Relaxed structures: AlTaO4

A uniaxial stress strained AlTaO4 along [010]. Positive strain is tensile. The atoms and the rest of the lattice relaxed, so that the only stress is the imposed one.

AlTaO4 (Pbcn), -2% uniaxial strain along [010], relaxed in PBEsol (VASP):
{"group": "Pbcn", "cell": {"a": 4.507, "b": 11.072, "c": 4.789}, "sites": [["Al", "4c", 0, 0.4358, 0.25], ["O", "8d", 0.2263, 0.3125, 0.08], ["O", "8d", 0.2325, 0.4428, 0.5753], ["Ta", "4c", 0, 0.1684, 0.25]]}

AlTaO4 (Pbcn), -1% uniaxial strain along [010], relaxed in PBEsol (VASP):
{"group": "Pbcn", "cell": {"a": 4.49, "b": 11.185, "c": 4.778}, "sites": [["Al", "4c", 0, 0.4354, 0.25], ["O", "8d", 0.2264, 0.3125, 0.0805], ["O", "8d", 0.2328, 0.4426, 0.5763], ["Ta", "4c", 0, 0.1686, 0.25]]}

AlTaO4 (Pbcn), +1% uniaxial strain along [010], relaxed in PBEsol (VASP):
{"group": "Pbcn", "cell": {"a": 4.459, "b": 11.411, "c": 4.756}, "sites": [["Al", "4c", 0, 0.4347, 0.25], ["O", "8d", 0.2264, 0.3124, 0.0813], ["O", "8d", 0.2335, 0.4423, 0.5778], ["Ta", "4c", 0, 0.1688, 0.25]]}

AlTaO4 (Pbcn), +2% uniaxial strain along [010], relaxed in PBEsol (VASP):
{"group": "Pbcn", "cell": {"a": 4.445, "b": 11.524, "c": 4.744}, "sites": [["Al", "4c", 0, 0.4343, 0.25], ["O", "8d", 0.2262, 0.3123, 0.0816], ["O", "8d", 0.2338, 0.4422, 0.5784], ["Ta", "4c", 0, 0.1689, 0.25]]}

AlTaO4 (Pbcn), +2% uniaxial strain along [010], other dimensions held, relaxed in PBEsol (VASP):
{"group": "Pbcn", "cell": {"a": 4.474, "b": 11.524, "c": 4.767}, "sites": [["Al", "4c", 0, 0.4343, 0.25], ["O", "8d", 0.2254, 0.3123, 0.0805], ["O", "8d", 0.2337, 0.4418, 0.5785], ["Ta", "4c", 0, 0.169, 0.25]]}
